Relaxed structures: CoPd

Biaxial strain was applied to CoPd in the (100) plane. Positive strain is tensile. Indices refer to the conventional cell of the ordered crystal (C2/m). On the cubic axes of the simpler crystal in which Co and Pd aren't told apart, (100) is of the type {111}. The atoms and the rest of the lattice relaxed, so that the only stress is the imposed one.

CoPd (C2/m), spin-polarized, relaxed in r2SCAN:
{"group": "C2/m", "cell": {"a": 8.915, "b": 2.666, "c": 4.562, "beta": 104.3}, "sites": [["Co", "4i", 0.1397, 0.5, 0.8668], ["Pd", "4i", 0.1148, 0, 0.3472]]}

CoPd (C2/m), -1% biaxial strain in the (100) plane, spin-polarized, relaxed in PBE:
{"group": "C2/m", "cell": {"a": 9.021, "b": 2.655, "c": 4.526, "beta": 103.53}, "sites": [["Co", "4i", 0.1394, 0.5, 0.8707], ["Pd", "4i", 0.1158, 0, 0.3512]]}

CoPd (C2/m), -0.5% biaxial strain in the (100) plane, spin-polarized, relaxed in PBE:
{"group": "C2/m", "cell": {"a": 8.983, "b": 2.668, "c": 4.548, "beta": 103.43}, "sites": [["Co", "4i", 0.1389, 0.5, 0.8716], ["Pd", "4i", 0.1162, 0, 0.3518]]}

CoPd (C2/m), +0.5% biaxial strain in the (100) plane, spin-polarized, relaxed in PBE:
{"group": "C2/m", "cell": {"a": 8.909, "b": 2.695, "c": 4.594, "beta": 103.28}, "sites": [["Co", "4i", 0.138, 0.5, 0.8735], ["Pd", "4i", 0.1167, 0, 0.3525]]}

CoPd (C2/m), +1% biaxial strain in the (100) plane, spin-polarized, relaxed in PBE:
{"group": "C2/m", "cell": {"a": 8.874, "b": 2.708, "c": 4.617, "beta": 103.21}, "sites": [["Co", "4i", 0.1376, 0.5, 0.8745], ["Pd", "4i", 0.1169, 0, 0.3527]]}

CoPd (C2/m), +1% biaxial strain in the (100) plane, spin-polarized, relaxed in r2SCAN:
{"group": "C2/m", "cell": {"a": 8.839, "b": 2.692, "c": 4.608, "beta": 104.13}, "sites": [["Co", "4i", 0.139, 0.5, 0.8681], ["Pd", "4i", 0.1152, 0, 0.3479]]}

CoPd (C2/m), +1% biaxial strain in the (100) plane, other dimensions held, spin-polarized, relaxed in PBE:
{"group": "C2/m", "cell": {"a": 8.95, "b": 2.708, "c": 4.617, "beta": 103.48}, "sites": [["Co", "4i", 0.1385, 0.5, 0.8732], ["Pd", "4i", 0.1165, 0, 0.3518]]}
